Relaxed structures: InGaAlP3

Biaxial strain was applied to InGaAlP3 in the (001) plane. Positive strain is tensile. Indices refer to the conventional cell of the ordered crystal (Imm2). On the tetragonal axes of the simpler crystal in which Al and Ga aren't told apart, (001) is of the type {001}. The atoms and the rest of the lattice relaxed, so that the only stress is the imposed one.

InGaAlP3 (Imm2), relaxed in PBE (VASP):
{"group": "Imm2", "cell": {"a": 3.99, "b": 3.996, "c": 16.999}, "sites": [["Al", "2b", 0, 0.5, 0.004], ["Ga", "2b", 0, 0.5, 0.6622], ["In", "2b", 0, 0.5, 0.3335], ["P", "2a", 0, 0, 0.2409], ["P", "2a", 0, 0, 0.5827], ["P", "2a", 0, 0, 0.9267]]}

InGaAlP3 (Imm2), relaxed in PBE+D3(BJ) (CP2K):
{"group": "Imm2", "cell": {"a": 3.953, "b": 3.96, "c": 16.855}, "sites": [["Al", "2a", 0, 0, 0.0041], ["Ga", "2a", 0, 0, 0.6621], ["In", "2a", 0, 0, 0.3335], ["P", "2b", 0, 0.5, 0.2406], ["P", "2b", 0, 0.5, 0.5825], ["P", "2b", 0, 0.5, 0.9271]]}

InGaAlP3 (Imm2), -2% biaxial strain in the (001) plane, relaxed in PBE (VASP):
{"group": "Imm2", "cell": {"a": 3.91, "b": 3.916, "c": 17.321}, "sites": [["Al", "2b", 0, 0.5, 0.004], ["Ga", "2b", 0, 0.5, 0.6623], ["In", "2b", 0, 0.5, 0.3334], ["P", "2a", 0, 0, 0.2408], ["P", "2a", 0, 0, 0.5829], ["P", "2a", 0, 0, 0.9265]]}

InGaAlP3 (Imm2), -1% biaxial strain in the (001) plane, relaxed in PBE (VASP):
{"group": "Imm2", "cell": {"a": 3.95, "b": 3.956, "c": 17.161}, "sites": [["Al", "2a", 0, 0, 0.004], ["Ga", "2a", 0, 0, 0.6623], ["In", "2a", 0, 0, 0.3334], ["P", "2b", 0, 0.5, 0.2408], ["P", "2b", 0, 0.5, 0.5828], ["P", "2b", 0, 0.5, 0.9266]]}

InGaAlP3 (Imm2), -1% biaxial strain in the (001) plane, relaxed in PBE+D3(BJ) (CP2K):
{"group": "Imm2", "cell": {"a": 3.914, "b": 3.921, "c": 17.025}, "sites": [["Al", "2b", 0, 0.5, 0.0042], ["Ga", "2b", 0, 0.5, 0.6621], ["In", "2b", 0, 0.5, 0.3335], ["P", "2a", 0, 0, 0.2406], ["P", "2a", 0, 0, 0.5826], ["P", "2a", 0, 0, 0.9271]]}

InGaAlP3 (Imm2), +1% biaxial strain in the (001) plane, relaxed in PBE (VASP):
{"group": "Imm2", "cell": {"a": 4.03, "b": 4.036, "c": 16.835}, "sites": [["Al", "2b", 0, 0.5, 0.004], ["Ga", "2b", 0, 0.5, 0.6622], ["In", "2b", 0, 0.5, 0.3335], ["P", "2a", 0, 0, 0.2409], ["P", "2a", 0, 0, 0.5825], ["P", "2a", 0, 0, 0.9269]]}

InGaAlP3 (Imm2), +1% biaxial strain in the (001) plane, relaxed in PBE+D3(BJ) (CP2K):
{"group": "Imm2", "cell": {"a": 3.993, "b": 4.0, "c": 16.681}, "sites": [["Al", "2a", 0, 0, 0.0042], ["Ga", "2a", 0, 0, 0.6617], ["In", "2a", 0, 0, 0.3336], ["P", "2b", 0, 0.5, 0.2406], ["P", "2b", 0, 0.5, 0.5824], ["P", "2b", 0, 0.5, 0.9274]]}

InGaAlP3 (Imm2), +2% biaxial strain in the (001) plane, relaxed in PBE (VASP):
{"group": "Imm2", "cell": {"a": 4.07, "b": 4.076, "c": 16.668}, "sites": [["Al", "2b", 0, 0.5, 0.0041], ["Ga", "2b", 0, 0.5, 0.6621], ["In", "2b", 0, 0.5, 0.3336], ["P", "2a", 0, 0, 0.2409], ["P", "2a", 0, 0, 0.5824], ["P", "2a", 0, 0, 0.927]]}

InGaAlP3 (Imm2), +2% biaxial strain in the (001) plane, relaxed in PBE+D3(BJ) (CP2K):
{"group": "Imm2", "cell": {"a": 4.033, "b": 4.039, "c": 16.504}, "sites": [["Al", "2b", 0, 0.5, 0.0042], ["Ga", "2b", 0, 0.5, 0.6617], ["In", "2b", 0, 0.5, 0.3337], ["P", "2a", 0, 0, 0.2406], ["P", "2a", 0, 0, 0.5822], ["P", "2a", 0, 0, 0.9276]]}

InGaAlP3 (Imm2), +2% biaxial strain in the (001) plane, other dimensions held, relaxed in PBE (VASP):
{"group": "Imm2", "cell": {"a": 4.07, "b": 4.076, "c": 16.999}, "sites": [["Al", "2a", 0, 0, 0.004], ["Ga", "2a", 0, 0, 0.6622], ["In", "2a", 0, 0, 0.3336], ["P", "2b", 0, 0.5, 0.2411], ["P", "2b", 0, 0.5, 0.5824], ["P", "2b", 0, 0.5, 0.9268]]}

InGaAlP3 (Imm2), +2% biaxial strain in the (001) plane, other dimensions held, relaxed in PBE+D3(BJ) (CP2K):
{"group": "Imm2", "cell": {"a": 4.033, "b": 4.039, "c": 16.856}, "sites": [["Al", "2a", 0, 0, 0.0041], ["Ga", "2a", 0, 0, 0.6621], ["In", "2a", 0, 0, 0.3336], ["P", "2b", 0, 0.5, 0.2407], ["P", "2b", 0, 0.5, 0.5823], ["P", "2b", 0, 0.5, 0.9271]]}
